Relaxed structures: SnSe

In SnSe, every Sn atom was replaced by Ge or Pb. Each began in the structure of SnSe, and the atoms and the lattice relaxed within its symmetry.

GeSe (Pmmn), unstable to distortion according to a learned potential, relaxed in rVV10 (VASP):
{"group": "Pmmn", "origin": 2, "cell": {"a": 4.035, "b": 5.778, "c": 4.155}, "sites": [["Ge", "2a", 0.25, 0.25, 0.8], ["Se", "2b", 0.25, 0.75, 0.7622]]}

GeSe (started in Pmmn), unstable to distortion according to a learned potential, relaxed in r2SCAN+rVV10 (our DFT code):
{"group": "P2_1/m", "cell": {"a": 4.071, "b": 3.927, "c": 5.637, "beta": 90.0}, "sites": [["Ge", "2e", 0.1981, 0.75, 0.7489], ["Se", "2e", 0.2342, 0.75, 0.2503]]}

PbSe (Fm-3m), relaxed in rVV10 (VASP):
{"group": "Fm-3m", "cell": {"a": 6.253}, "sites": [["Pb", "4b", 0, 0, 0.5], ["Se", "4a", 0, 0, 0]]}

GeSe (P21/m), held on the lattice of SnSe, relaxed in rVV10 (VASP):
{"group": "P2_1/m", "cell": {"a": 4.407, "b": 4.32, "c": 6.259, "beta": 106.55}, "sites": [["Ge", "2e", 0.2572, 0.25, 0.2166], ["Se", "2e", 0.1362, 0.25, 0.7844]]}

GeSe (P21/m), held on the lattice of SnSe, relaxed in r2SCAN+rVV10 (our DFT code):
{"group": "P2_1/m", "cell": {"a": 4.387, "b": 4.174, "c": 6.174, "beta": 108.81}, "sites": [["Ge", "2e", 0.2574, 0.25, 0.2252], ["Se", "2e", 0.1328, 0.25, 0.7942]]}

GeSe (P21/m), held on the lattice of SnSe, relaxed in LDA (SIESTA):
{"group": "P2_1/m", "cell": {"a": 4.217, "b": 4.215, "c": 6.152, "beta": 110.01}, "sites": [["Ge", "2e", 0.0703, 0.75, 0.777], ["Se", "2e", 0.3462, 0.75, 0.2189]]}
